Crystal record: RbKMnO2 (C2/c)

The starting structure is that of KNaZnO2 (C2/c), with Zn replaced by Mn, Na replaced by K, and K replaced by Rb.

Method
VASP relaxed the atoms and the lattice in PBE+U, with PBE PAW potentials (O, K_sv, Mn_pv, Rb_sv), a 520 eV cutoff, Gaussian smearing of 0.05 eV, U = 3.9 eV on Mn d and 4×4×5 k-points along the computed cell's own vectors. r2SCAN was run once at that geometry, with no U, from the same starting spins. The spins are collinear and spin–orbit coupling is left out, so no moment has an orbital part. An atom's moment is the part within a sphere round it, so the atoms' moments needn't add up to the cell's. In a test, such moments on V to Ni lay typically 0.2 to 0.4 μB from measured ordered moments. In a test, a search of spin orders like the one below ended with antiparallel spins for three in four known antiferromagnets, and with parallel ones for seven in eight ferromagnets.

Computing times, on virtual CPUs of a shared server
Method | k-points | Work | Runs | Total CPU time
PBE+U (VASP) | 4×4×5 | 1 cell of 10 atoms, relaxed | 20 | 2.7 h
r2SCAN (VASP) | 4×4×5 | 1 cell of 10 atoms, fixed geometry | 1 | 17 min
A total includes any relaxation, mostly from another method's geometry, and further runs for band edges, spin states, other properties or references, whose cells and meshes can differ.

The PBE+U formation energy is against the pure elements, each relaxed by the same method but with no U on Mn. It includes the fitted corrections of Wang et al. (2021) that the Materials Project uses: −0.687 eV for each O and −1.668 eV for each Mn. In a test on known compounds, such values lay typically 0.05 eV per atom from measured enthalpies, and over 0.18 in one case of ten. It doesn't show whether the crystal is stable against other compounds.

Results
Net spin moment of the 10-atom cell: PBE+U gives 0.00 μB, r2SCAN gives 0.00 μB
Formation energy: PBE+U gives −1.605 eV/atom
Volume: PBE+U gives 20.74 Å³ per atom

In PBE+U the state given has antiparallel spins that cancel, and a gap at the computed k-points. Its spins started with sizes of 5 μB on Mn. The crystal was first relaxed from a start with parallel spins, and two other patterns of signs were then tried at that geometry. The lower lay 77 meV per atom of Mn below the first state, so it was relaxed in its turn and is the one given. The first had parallel spins, with a net moment of 10.00 μB for this cell. An order that wasn't tried may lie lower. The relaxation kept the symmetry of the atoms and their starting spins. Any distortions of under 0.02 Å were then averaged out.

Structure
The crystal is monoclinic (C2/c). Its 10-atom cell in fractional coordinates:
a, b, c = 6.776, 6.776, 5.688 Å; α, β, γ = 97.97°, 97.97°, 123.8°
O 0.7736 0.6028 0.0439
O 0.3972 0.2264 0.4561
O 0.6028 0.7736 0.5439
O 0.2264 0.3972 0.9561
K 0.7563 0.2437 0.75
K 0.2437 0.7563 0.25
Mn 0.5211 0.4789 0.25
Mn 0.4789 0.5211 0.75
Rb 0.9186 0.0814 0.25
Rb 0.0814 0.9186 0.75

Spin moments in μB, in the same order of atoms:
PBE+U: −0.01 −0.01 0.01 0.01 0.00 0.00 4.46 −4.46 0.00 0.00
r2SCAN: −0.01 −0.01 0.01 0.01 0.00 0.00 4.29 −4.29 0.00 0.00